Ni5Ag (P4/mmm)

This crystal was built from Pd5Ag (P4/mmm) by replacing Pd by Ni.

How was it computed?
We optimised the atoms and lattice with plane-wave r2SCAN in our DFT code, keeping the symmetry. For comparison we relaxed it with PBEsol (our DFT code) and the machine-learned potential PET-OMat-S.

Computing times, on virtual CPUs of a shared AMD EPYC server
Method | k-points | One run
r2SCAN (our DFT code) | 14×14×3 | 74 s on 1 CPU
PBEsol (our DFT code) | 14×14×3 | 40 s on 1 CPU
r2SCAN+SOC (VASP) | 14×14×3 | not given
r2SCAN (our DFT code, second run) | 14×14×3 | 48 s on 1 CPU
PET-OMat-S | n/a | under 1 s on 1 CPU
PBEsol+DMFT (w2dynamics) | 18×18×4 | not given
One run is the wall time to compute the 6-atom cell from scratch, at fixed geometry with those k-points, plus any analysis of its bands, orbitals and charges, which differs between methods. DMFT's k-points and times are for primitive cells, which can have fewer atoms, and one run covers its bands and all the iterations of its loop.

r2SCAN tends to overstate a metal's moments. Bulk Ni5Ag was computed with parallel spins. At its relaxed geometry under PBEsol, the lower of two antiparallel starts ends within 15 meV per magnetic atom, so the true order is left open.

Where are the atoms?
The crystal is tetragonal (P4/mmm). Its primitive cell in extended XYZ format, in Å:
6
Lattice="2.5627 0 0 0 2.5627 0 0 0 10.6582" pbc="T T T"
Ni 0 0 0
Ni 0 0 3.273
Ni 0 0 7.385
Ni 1.281 1.281 1.663
Ni 1.281 1.281 8.995
Ag 1.281 1.281 5.329

What does the calculation predict?
Property | Method and value
Formation energy (eV/atom) | r2SCAN gives 0.141, PBEsol gives 0.125, PET-OMat-S gives 0.117
Spin moment per atom (μB) | r2SCAN gives 0.59, PBEsol gives 0.49
Volume per atom (Å³) | r2SCAN gives 11.67, PBEsol gives 11.46, PET-OMat-S gives 11.92
Bulk modulus (GPa) | PBEsol gives 198, PET-OMat-S gives 173

It has no band gap in r2SCAN, and the states at the Fermi level are mainly Ni d. The hybrid HSE06 in our DFT code has no result, as it relaxes the crystal to another structure. Dynamical mean-field theory (PBEsol+DMFT in w2dynamics; U = 8.5 eV and J = 0.93 eV on Ni d) describes the paramagnet at 600 K. Such results depend on U and J. The paramagnet is a Fermi liquid. It has a mass enhancement of 2.5 and no large unscreened d moment.

What is known of its stability?
At 0 K, r2SCAN finds no imaginary vibration at the zone centre. In r2SCAN it is unstable against its elements.